Relaxed structures: W3MoS4O4

A uniaxial stress strained W3MoS4O4 along [100]. Positive strain is tensile. Indices refer to the conventional cell of the ordered crystal (Pm). The atoms and the rest of the lattice relaxed, so that the only stress is the imposed one.

W3MoS4O4 (Pm), relaxed in BEEF-vdW (VASP):
{"group": "Pm", "cell": {"a": 5.151, "b": 3.015, "c": 12.339, "beta": 90.01}, "sites": [["Mo", "1a", 0.5873, 0, 0.5003], ["O", "1a", 0.2537, 0, 0.5923], ["O", "1a", 0.743, 0, 0.9068], ["O", "1b", 0.2431, 0.5, 0.0935], ["O", "1b", 0.7603, 0.5, 0.407], ["S", "1a", 0.2461, 0, 0.3632], ["S", "1a", 0.7535, 0, 0.1372], ["S", "1b", 0.2534, 0.5, 0.8631], ["S", "1b", 0.747, 0.5, 0.6368], ["W", "1a", 0.4144, 0, 0.9996], ["W", "1b", 0.0837, 0.5, 0.4994], ["W", "1b", 0.9144, 0.5, 0.0007]]}

W3MoS4O4 (Pm), relaxed in optB88-vdW (CP2K):
{"group": "Pm", "cell": {"a": 5.134, "b": 3.011, "c": 11.554, "beta": 90.08}, "sites": [["Mo", "1a", 0.5839, 0, 0.5002], ["O", "1a", 0.2474, 0, 0.5968], ["O", "1a", 0.7468, 0, 0.9025], ["O", "1b", 0.2475, 0.5, 0.0988], ["O", "1b", 0.7581, 0.5, 0.4007], ["S", "1a", 0.242, 0, 0.3522], ["S", "1a", 0.7571, 0, 0.1481], ["S", "1b", 0.2563, 0.5, 0.8532], ["S", "1b", 0.745, 0.5, 0.6474], ["W", "1a", 0.418, 0, 0.9999], ["W", "1b", 0.0798, 0.5, 0.4987], ["W", "1b", 0.918, 0.5, 0.0014]]}

W3MoS4O4 (Pm), -1% uniaxial strain along [100], relaxed in r2SCAN+D3(BJ) (our DFT code):
{"group": "Pm", "cell": {"a": 5.044, "b": 2.994, "c": 11.58, "beta": 90.03}, "sites": [["Mo", "1a", 0.5875, 0, 0.5004], ["O", "1a", 0.253, 0, 0.5967], ["O", "1a", 0.7436, 0, 0.9025], ["O", "1b", 0.2437, 0.5, 0.0979], ["O", "1b", 0.7598, 0.5, 0.4024], ["S", "1a", 0.2461, 0, 0.3545], ["S", "1a", 0.7537, 0, 0.146], ["S", "1b", 0.2534, 0.5, 0.8544], ["S", "1b", 0.7468, 0.5, 0.6456], ["W", "1a", 0.414, 0, 0.9996], ["W", "1b", 0.0843, 0.5, 0.4993], ["W", "1b", 0.914, 0.5, 0.0008]]}

W3MoS4O4 (Pm), -1% uniaxial strain along [100], relaxed in rVV10 (our DFT code):
{"group": "Pm", "cell": {"a": 5.122, "b": 3.04, "c": 11.579, "beta": 90.06}, "sites": [["Mo", "1a", 0.5858, 0, 0.5005], ["O", "1a", 0.2514, 0, 0.5982], ["O", "1a", 0.7452, 0, 0.9009], ["O", "1b", 0.2457, 0.5, 0.0995], ["O", "1b", 0.7578, 0.5, 0.4009], ["S", "1a", 0.245, 0, 0.3523], ["S", "1a", 0.7551, 0, 0.1482], ["S", "1b", 0.2544, 0.5, 0.8522], ["S", "1b", 0.7457, 0.5, 0.6477], ["W", "1a", 0.4157, 0, 0.9995], ["W", "1b", 0.0825, 0.5, 0.4992], ["W", "1b", 0.9157, 0.5, 0.0009]]}

W3MoS4O4 (Pm), -1% uniaxial strain along [100], relaxed in BEEF-vdW (VASP):
{"group": "Pm", "cell": {"a": 5.099, "b": 3.024, "c": 12.37, "beta": 90.0}, "sites": [["Mo", "1a", 0.5886, 0, 0.4997], ["O", "1a", 0.2546, 0, 0.4076], ["O", "1a", 0.7424, 0, 0.0933], ["O", "1b", 0.2424, 0.5, 0.9064], ["O", "1b", 0.7608, 0.5, 0.593], ["S", "1a", 0.2472, 0, 0.6367], ["S", "1a", 0.7526, 0, 0.8629], ["S", "1b", 0.2526, 0.5, 0.1369], ["S", "1b", 0.7477, 0.5, 0.3633], ["W", "1a", 0.4129, 0, 0.0003], ["W", "1b", 0.0853, 0.5, 0.5004], ["W", "1b", 0.9129, 0.5, 0.9995]]}

W3MoS4O4 (Pm), -1% uniaxial strain along [100], relaxed in optB88-vdW (CP2K):
{"group": "Pm", "cell": {"a": 5.083, "b": 3.02, "c": 11.586, "beta": 90.06}, "sites": [["Mo", "1a", 0.5847, 0, 0.5001], ["O", "1a", 0.2476, 0, 0.5968], ["O", "1a", 0.7468, 0, 0.9025], ["O", "1b", 0.2474, 0.5, 0.0989], ["O", "1b", 0.7582, 0.5, 0.4006], ["S", "1a", 0.2426, 0, 0.3524], ["S", "1a", 0.7565, 0, 0.148], ["S", "1b", 0.2559, 0.5, 0.8534], ["S", "1b", 0.7452, 0.5, 0.6472], ["W", "1a", 0.4171, 0, 0], ["W", "1b", 0.0808, 0.5, 0.4988], ["W", "1b", 0.9171, 0.5, 0.0014]]}

W3MoS4O4 (Pm), -2% uniaxial strain along [100], relaxed in r2SCAN+D3(BJ) (our DFT code):
{"group": "Pm", "cell": {"a": 4.993, "b": 3.003, "c": 11.606, "beta": 90.05}, "sites": [["Mo", "1a", 0.5889, 0, 0.5003], ["O", "1a", 0.254, 0, 0.5968], ["O", "1a", 0.7428, 0, 0.9024], ["O", "1b", 0.2432, 0.5, 0.098], ["O", "1b", 0.7602, 0.5, 0.4023], ["S", "1a", 0.247, 0, 0.3545], ["S", "1a", 0.753, 0, 0.1459], ["S", "1b", 0.2523, 0.5, 0.8545], ["S", "1b", 0.7478, 0.5, 0.6454], ["W", "1a", 0.4125, 0, 0.9998], ["W", "1b", 0.0859, 0.5, 0.4995], ["W", "1b", 0.9125, 0.5, 0.0007]]}

W3MoS4O4 (Pm), -2% uniaxial strain along [100], relaxed in rVV10 (our DFT code):
{"group": "Pm", "cell": {"a": 5.071, "b": 3.049, "c": 11.606, "beta": 90.05}, "sites": [["Mo", "1a", 0.587, 0, 0.5004], ["O", "1a", 0.252, 0, 0.5983], ["O", "1a", 0.7448, 0, 0.9008], ["O", "1b", 0.2452, 0.5, 0.0996], ["O", "1b", 0.7581, 0.5, 0.4008], ["S", "1a", 0.2457, 0, 0.3523], ["S", "1a", 0.7544, 0, 0.1482], ["S", "1b", 0.2538, 0.5, 0.8523], ["S", "1b", 0.7463, 0.5, 0.6476], ["W", "1a", 0.4144, 0, 0.9996], ["W", "1b", 0.0839, 0.5, 0.4993], ["W", "1b", 0.9144, 0.5, 0.0008]]}

W3MoS4O4 (Pm), -2% uniaxial strain along [100], relaxed in BEEF-vdW (VASP):
{"group": "Pm", "cell": {"a": 5.048, "b": 3.033, "c": 12.398, "beta": 90.02}, "sites": [["Mo", "1a", 0.5907, 0, 0.5002], ["O", "1a", 0.2563, 0, 0.5924], ["O", "1a", 0.7409, 0, 0.9066], ["O", "1b", 0.2411, 0.5, 0.0937], ["O", "1b", 0.762, 0.5, 0.4069], ["S", "1a", 0.2488, 0, 0.3634], ["S", "1a", 0.751, 0, 0.1371], ["S", "1b", 0.2507, 0.5, 0.8632], ["S", "1b", 0.7495, 0.5, 0.6367], ["W", "1a", 0.4107, 0, 0.9998], ["W", "1b", 0.0877, 0.5, 0.4996], ["W", "1b", 0.9106, 0.5, 0.0005]]}

W3MoS4O4 (Pm), -2% uniaxial strain along [100], relaxed in optB88-vdW (CP2K):
{"group": "Pm", "cell": {"a": 5.032, "b": 3.029, "c": 11.61, "beta": 90.05}, "sites": [["Mo", "1a", 0.5855, 0, 0.5001], ["O", "1a", 0.2477, 0, 0.5971], ["O", "1a", 0.7467, 0, 0.9022], ["O", "1b", 0.2473, 0.5, 0.0989], ["O", "1b", 0.7581, 0.5, 0.4007], ["S", "1a", 0.2431, 0, 0.3525], ["S", "1a", 0.7562, 0, 0.1478], ["S", "1b", 0.2556, 0.5, 0.8533], ["S", "1b", 0.7454, 0.5, 0.6473], ["W", "1a", 0.4162, 0, 0], ["W", "1b", 0.0819, 0.5, 0.499], ["W", "1b", 0.9162, 0.5, 0.0011]]}

W3MoS4O4 (Pm), -3% uniaxial strain along [100], relaxed in r2SCAN+D3(BJ) (our DFT code):
{"group": "Pm", "cell": {"a": 4.942, "b": 3.013, "c": 11.633, "beta": 90.06}, "sites": [["Mo", "1a", 0.5899, 0, 0.5001], ["O", "1a", 0.2544, 0, 0.5968], ["O", "1a", 0.7425, 0, 0.9024], ["O", "1b", 0.243, 0.5, 0.098], ["O", "1b", 0.7603, 0.5, 0.4023], ["S", "1a", 0.2475, 0, 0.3546], ["S", "1a", 0.7525, 0, 0.1459], ["S", "1b", 0.2519, 0.5, 0.8545], ["S", "1b", 0.7482, 0.5, 0.6454], ["W", "1a", 0.4113, 0, 0.9999], ["W", "1b", 0.0872, 0.5, 0.4996], ["W", "1b", 0.9113, 0.5, 0.0005]]}

W3MoS4O4 (Pm), -3% uniaxial strain along [100], relaxed in rVV10 (our DFT code):
{"group": "Pm", "cell": {"a": 5.019, "b": 3.059, "c": 11.637, "beta": 90.05}, "sites": [["Mo", "1a", 0.5881, 0, 0.5002], ["O", "1a", 0.2526, 0, 0.5983], ["O", "1a", 0.7444, 0, 0.9008], ["O", "1b", 0.2448, 0.5, 0.0997], ["O", "1b", 0.7584, 0.5, 0.4008], ["S", "1a", 0.2464, 0, 0.3525], ["S", "1a", 0.7537, 0, 0.1481], ["S", "1b", 0.2531, 0.5, 0.8524], ["S", "1b", 0.7469, 0.5, 0.6475], ["W", "1a", 0.4131, 0, 0.9998], ["W", "1b", 0.0854, 0.5, 0.4994], ["W", "1b", 0.9131, 0.5, 0.0007]]}

W3MoS4O4 (Pm), -3% uniaxial strain along [100], relaxed in BEEF-vdW (VASP):
{"group": "Pm", "cell": {"a": 4.996, "b": 3.043, "c": 12.431, "beta": 90.02}, "sites": [["Mo", "1a", 0.5914, 0, 0.5001], ["O", "1a", 0.2563, 0, 0.5924], ["O", "1a", 0.741, 0, 0.9066], ["O", "1b", 0.2412, 0.5, 0.0937], ["O", "1b", 0.7618, 0.5, 0.4069], ["S", "1a", 0.2491, 0, 0.3634], ["S", "1a", 0.7508, 0, 0.137], ["S", "1b", 0.2506, 0.5, 0.8633], ["S", "1b", 0.7495, 0.5, 0.6366], ["W", "1a", 0.4098, 0, 0.9999], ["W", "1b", 0.0887, 0.5, 0.4997], ["W", "1b", 0.9098, 0.5, 0.0004]]}

W3MoS4O4 (Pm), -3% uniaxial strain along [100], relaxed in optB88-vdW (CP2K):
{"group": "Pm", "cell": {"a": 4.98, "b": 3.039, "c": 11.639, "beta": 90.03}, "sites": [["Mo", "1a", 0.5864, 0, 0.5], ["O", "1a", 0.2482, 0, 0.5972], ["O", "1a", 0.747, 0, 0.9021], ["O", "1b", 0.2471, 0.5, 0.0988], ["O", "1b", 0.7583, 0.5, 0.4007], ["S", "1a", 0.2436, 0, 0.3527], ["S", "1a", 0.7554, 0, 0.1477], ["S", "1b", 0.2552, 0.5, 0.8533], ["S", "1b", 0.7455, 0.5, 0.6473], ["W", "1a", 0.4152, 0, 0], ["W", "1b", 0.0831, 0.5, 0.4992], ["W", "1b", 0.9151, 0.5, 0.001]]}

W3MoS4O4 (Pm), -3% uniaxial strain along [100], other dimensions held, relaxed in r2SCAN+D3(BJ) (our DFT code):
{"group": "Pm", "cell": {"a": 4.942, "b": 2.985, "c": 11.555, "beta": 90.04}, "sites": [["Mo", "1a", 0.5889, 0, 0.5003], ["O", "1a", 0.2538, 0, 0.5979], ["O", "1a", 0.7433, 0, 0.9013], ["O", "1b", 0.2437, 0.5, 0.0991], ["O", "1b", 0.7594, 0.5, 0.4012], ["S", "1a", 0.2474, 0, 0.3533], ["S", "1a", 0.7526, 0, 0.1472], ["S", "1b", 0.2521, 0.5, 0.8532], ["S", "1b", 0.7479, 0.5, 0.6467], ["W", "1a", 0.4123, 0, 0.9997], ["W", "1b", 0.0863, 0.5, 0.4994], ["W", "1b", 0.9123, 0.5, 0.0007]]}

W3MoS4O4 (Pm), -3% uniaxial strain along [100], other dimensions held, relaxed in rVV10 (our DFT code):
{"group": "Pm", "cell": {"a": 5.019, "b": 3.031, "c": 11.551, "beta": 90.06}, "sites": [["Mo", "1a", 0.5874, 0, 0.5004], ["O", "1a", 0.2522, 0, 0.5994], ["O", "1a", 0.7449, 0, 0.8996], ["O", "1b", 0.2453, 0.5, 0.1007], ["O", "1b", 0.7577, 0.5, 0.3997], ["S", "1a", 0.2465, 0, 0.3511], ["S", "1a", 0.7537, 0, 0.1494], ["S", "1b", 0.253, 0.5, 0.851], ["S", "1b", 0.7469, 0.5, 0.6488], ["W", "1a", 0.4139, 0, 0.9996], ["W", "1b", 0.0846, 0.5, 0.4993], ["W", "1b", 0.9139, 0.5, 0.0008]]}

W3MoS4O4 (Pm), -3% uniaxial strain along [100], other dimensions held, relaxed in BEEF-vdW (VASP):
{"group": "Pm", "cell": {"a": 4.996, "b": 3.015, "c": 12.338, "beta": 90.01}, "sites": [["Mo", "1a", 0.5888, 0, 0.5001], ["O", "1a", 0.2541, 0, 0.5935], ["O", "1a", 0.7434, 0, 0.9055], ["O", "1b", 0.2435, 0.5, 0.0948], ["O", "1b", 0.7593, 0.5, 0.4059], ["S", "1a", 0.2473, 0, 0.3621], ["S", "1a", 0.7527, 0, 0.1384], ["S", "1b", 0.2525, 0.5, 0.8619], ["S", "1b", 0.7475, 0.5, 0.6379], ["W", "1a", 0.4125, 0, 0.9998], ["W", "1b", 0.086, 0.5, 0.4996], ["W", "1b", 0.9125, 0.5, 0.0005]]}

W3MoS4O4 (Pm), -3% uniaxial strain along [100], other dimensions held, relaxed in optB88-vdW (CP2K):
{"group": "Pm", "cell": {"a": 4.98, "b": 3.011, "c": 11.556, "beta": 90.07}, "sites": [["Mo", "1a", 0.5855, 0, 0.5005], ["O", "1a", 0.2478, 0, 0.5987], ["O", "1a", 0.7474, 0, 0.9007], ["O", "1b", 0.2479, 0.5, 0.0995], ["O", "1b", 0.7572, 0.5, 0.4], ["S", "1a", 0.2433, 0, 0.3517], ["S", "1a", 0.7558, 0, 0.1487], ["S", "1b", 0.2551, 0.5, 0.8516], ["S", "1b", 0.7456, 0.5, 0.6489], ["W", "1a", 0.4161, 0, 0.9995], ["W", "1b", 0.0822, 0.5, 0.4994], ["W", "1b", 0.9161, 0.5, 0.0008]]}
